Relaxed structures: Y2Sc2InN5

In Y2Sc2InN5, every Y atom was replaced by La or Lu. Each began in the structure of Y2Sc2InN5, and the atoms and the lattice relaxed within its symmetry.

Y2Sc2InN5 (R3m), relaxed in r2SCAN (our DFT code):
{"group": "R3m", "cell": {"a": 3.332, "c": 40.316}, "sites": [["In", "3a", 0, 0, 0.4029], ["N", "3a", 0, 0, 0.1034], ["N", "3a", 0, 0, 0.3], ["N", "3a", 0, 0, 0.4988], ["N", "3a", 0, 0, 0.7034], ["N", "3a", 0, 0, 0.8955], ["Sc", "3a", 0, 0, 0.1966], ["Sc", "3a", 0, 0, 0.8], ["Y", "3a", 0, 0, 0.0021], ["Y", "3a", 0, 0, 0.5972]]}

Y2Sc2InN5 (R3m), relaxed in vdW-DF2 (VASP):
{"group": "R3m", "cell": {"a": 3.405, "c": 41.169}, "sites": [["In", "3a", 0, 0, 0.4027], ["N", "3a", 0, 0, 0.1043], ["N", "3a", 0, 0, 0.2998], ["N", "3a", 0, 0, 0.4993], ["N", "3a", 0, 0, 0.7025], ["N", "3a", 0, 0, 0.8957], ["Sc", "3a", 0, 0, 0.1968], ["Sc", "3a", 0, 0, 0.8004], ["Y", "3a", 0, 0, 0.0015], ["Y", "3a", 0, 0, 0.5971]]}

Y2Sc2InN5 (R3m), relaxed in r2SCAN+D3(BJ) (our DFT code):
{"group": "R3m", "cell": {"a": 3.319, "c": 40.166}, "sites": [["In", "3a", 0, 0, 0.5971], ["N", "3a", 0, 0, 0.1046], ["N", "3a", 0, 0, 0.2966], ["N", "3a", 0, 0, 0.5012], ["N", "3a", 0, 0, 0.7], ["N", "3a", 0, 0, 0.8966], ["Sc", "3a", 0, 0, 0.2], ["Sc", "3a", 0, 0, 0.8034], ["Y", "3a", 0, 0, 0.4028], ["Y", "3a", 0, 0, 0.9978]]}

La2Sc2InN5 (R3m), relaxed in PBEsol (our DFT code):
{"group": "R3m", "cell": {"a": 3.415, "c": 41.627}, "sites": [["In", "3a", 0, 0, 0.4055], ["La", "3a", 0, 0, 0.0044], ["La", "3a", 0, 0, 0.5935], ["N", "3a", 0, 0, 0.1063], ["N", "3a", 0, 0, 0.3011], ["N", "3a", 0, 0, 0.4978], ["N", "3a", 0, 0, 0.7094], ["N", "3a", 0, 0, 0.8906], ["Sc", "3a", 0, 0, 0.1922], ["Sc", "3a", 0, 0, 0.7992]]}

La2Sc2InN5 (R3m), relaxed in vdW-DF2 (VASP):
{"group": "R3m", "cell": {"a": 3.531, "c": 42.782}, "sites": [["In", "3a", 0, 0, 0.4052], ["La", "3a", 0, 0, 0.0036], ["La", "3a", 0, 0, 0.5935], ["N", "3a", 0, 0, 0.1069], ["N", "3a", 0, 0, 0.3008], ["N", "3a", 0, 0, 0.4984], ["N", "3a", 0, 0, 0.7084], ["N", "3a", 0, 0, 0.8912], ["Sc", "3a", 0, 0, 0.1925], ["Sc", "3a", 0, 0, 0.7994]]}

La2Sc2InN5 (R3m), relaxed in r2SCAN+D3(BJ) (our DFT code):
{"group": "R3m", "cell": {"a": 3.423, "c": 41.846}, "sites": [["In", "3a", 0, 0, 0.5942], ["La", "3a", 0, 0, 0.4063], ["La", "3a", 0, 0, 0.9954], ["N", "3a", 0, 0, 0.1095], ["N", "3a", 0, 0, 0.2904], ["N", "3a", 0, 0, 0.5024], ["N", "3a", 0, 0, 0.6991], ["N", "3a", 0, 0, 0.8942], ["Sc", "3a", 0, 0, 0.2007], ["Sc", "3a", 0, 0, 0.8077]]}

Lu2Sc2InN5 (R3m), relaxed in PBEsol (our DFT code):
{"group": "R3m", "cell": {"a": 3.267, "c": 39.548}, "sites": [["In", "3a", 0, 0, 0.5981], ["Lu", "3a", 0, 0, 0.4019], ["Lu", "3a", 0, 0, 0.999], ["N", "3a", 0, 0, 0.1028], ["N", "3a", 0, 0, 0.2988], ["N", "3a", 0, 0, 0.5005], ["N", "3a", 0, 0, 0.7003], ["N", "3a", 0, 0, 0.8969], ["Sc", "3a", 0, 0, 0.1996], ["Sc", "3a", 0, 0, 0.802]]}

Lu2Sc2InN5 (R3m), relaxed in vdW-DF2 (VASP):
{"group": "R3m", "cell": {"a": 3.363, "c": 40.782}, "sites": [["In", "3a", 0, 0, 0.5981], ["Lu", "3a", 0, 0, 0.4022], ["Lu", "3a", 0, 0, 0.9993], ["N", "3a", 0, 0, 0.1029], ["N", "3a", 0, 0, 0.2991], ["N", "3a", 0, 0, 0.5003], ["N", "3a", 0, 0, 0.7005], ["N", "3a", 0, 0, 0.8963], ["Sc", "3a", 0, 0, 0.1994], ["Sc", "3a", 0, 0, 0.8021]]}

Lu2Sc2InN5 (R3m), relaxed in r2SCAN+D3(BJ) (our DFT code):
{"group": "R3m", "cell": {"a": 3.272, "c": 39.668}, "sites": [["In", "3a", 0, 0, 0.4019], ["Lu", "3a", 0, 0, 0.0011], ["Lu", "3a", 0, 0, 0.5982], ["N", "3a", 0, 0, 0.1028], ["N", "3a", 0, 0, 0.2997], ["N", "3a", 0, 0, 0.4994], ["N", "3a", 0, 0, 0.7014], ["N", "3a", 0, 0, 0.8972], ["Sc", "3a", 0, 0, 0.198], ["Sc", "3a", 0, 0, 0.8003]]}

La2Sc2InN5 (R3m), held on the lattice of Y2Sc2InN5, relaxed in r2SCAN (our DFT code):
{"group": "R3m", "cell": {"a": 3.332, "c": 40.317}, "sites": [["In", "3a", 0, 0, 0.4065], ["La", "3a", 0, 0, 0.0053], ["La", "3a", 0, 0, 0.5935], ["N", "3a", 0, 0, 0.1059], ["N", "3a", 0, 0, 0.3007], ["N", "3a", 0, 0, 0.4971], ["N", "3a", 0, 0, 0.7103], ["N", "3a", 0, 0, 0.8893], ["Sc", "3a", 0, 0, 0.1919], ["Sc", "3a", 0, 0, 0.7995]]}

La2Sc2InN5 (R3m), held on the lattice of Y2Sc2InN5, relaxed in PBEsol (our DFT code):
{"group": "R3m", "cell": {"a": 3.313, "c": 40.006}, "sites": [["In", "3a", 0, 0, 0.4064], ["La", "3a", 0, 0, 0.0052], ["La", "3a", 0, 0, 0.5933], ["N", "3a", 0, 0, 0.1063], ["N", "3a", 0, 0, 0.3008], ["N", "3a", 0, 0, 0.4972], ["N", "3a", 0, 0, 0.7102], ["N", "3a", 0, 0, 0.8892], ["Sc", "3a", 0, 0, 0.1918], ["Sc", "3a", 0, 0, 0.7994]]}

La2Sc2InN5 (R3m), held on the lattice of Y2Sc2InN5, relaxed in vdW-DF2 (VASP):
{"group": "R3m", "cell": {"a": 3.404, "c": 41.168}, "sites": [["In", "3a", 0, 0, 0.5937], ["La", "3a", 0, 0, 0.4064], ["La", "3a", 0, 0, 0.9953], ["N", "3a", 0, 0, 0.1103], ["N", "3a", 0, 0, 0.2907], ["N", "3a", 0, 0, 0.5025], ["N", "3a", 0, 0, 0.6996], ["N", "3a", 0, 0, 0.8936], ["Sc", "3a", 0, 0, 0.2002], ["Sc", "3a", 0, 0, 0.8077]]}

La2Sc2InN5 (R3m), held on the lattice of Y2Sc2InN5, relaxed in r2SCAN+D3(BJ) (our DFT code):
{"group": "R3m", "cell": {"a": 3.319, "c": 40.166}, "sites": [["In", "3a", 0, 0, 0.5934], ["La", "3a", 0, 0, 0.4065], ["La", "3a", 0, 0, 0.9947], ["N", "3a", 0, 0, 0.1108], ["N", "3a", 0, 0, 0.2896], ["N", "3a", 0, 0, 0.503], ["N", "3a", 0, 0, 0.6993], ["N", "3a", 0, 0, 0.8941], ["Sc", "3a", 0, 0, 0.2005], ["Sc", "3a", 0, 0, 0.8081]]}
